Crystal record: PtPdSe2S2 (Pc)

The starting structure is that of PdSe2 (Pbca), with half of the Se replaced by S and half of the Pd replaced by Pt in one ordered arrangement.

We optimised the atoms and lattice with plane-wave rev-vdW-DF2 in VASP, keeping the symmetry. We then ran the hybrid HSE06@PBE (GPAW) on the result.

Computing times, on virtual CPUs of a shared server
Method | k-points | One run
rev-vdW-DF2 (VASP) | 5×3×5 | not given
HSE06@PBE (GPAW) | 3×2×3 | 3.8 min on 4 CPUs
One run is the wall time to compute the 12-atom cell from scratch, at fixed geometry with those k-points, plus any analysis of its bands, orbitals and charges, which differs between methods.

The HSE06@PBE k-mesh misses a band edge, which was reached by a step of 0.17 eV along the rev-vdW-DF2 bands. Spin-orbit coupling is left out of the properties listed below, though the crystal holds Pt. The formation energy's elemental references include the S8 molecule.

Property | rev-vdW-DF2 | HSE06@PBE
Band gap (eV) | 0.17 | 0.80
Formation energy (eV/atom) | −0.303 | n/a
Volume per atom (Å³) | 21.05 | n/a
Highest TO phonon at Γ (cm⁻¹) | 358 | n/a

At 0 K, rev-vdW-DF2 finds no imaginary vibration at the zone centre.

The crystal is monoclinic (Pc). Its primitive cell in extended XYZ format, in Å:
12
Lattice="5.742 0 -0.0042 0 7.8181 0 -0.0042 0 5.6282" pbc="T T T"
S 0.669 6.519 3.459
S 2.192 5.192 0.612
S 0.671 1.299 0.645
S 2.19 2.626 3.426
Se 3.536 1.219 2.21
Se 5.078 2.686 5.021
Se 3.534 6.599 5.024
Se 5.08 5.132 2.207
Pd 2.817 1.94 5.596
Pd 2.819 5.878 2.782
Pt 0.049 1.976 2.79
Pt 0.047 5.842 5.604

Pd has 2 S at 2.34 to 2.36 and 2 Se at 2.45 to 2.46 Å; Pt has 2 S at 2.33 and 2 Se at 2.45 Å.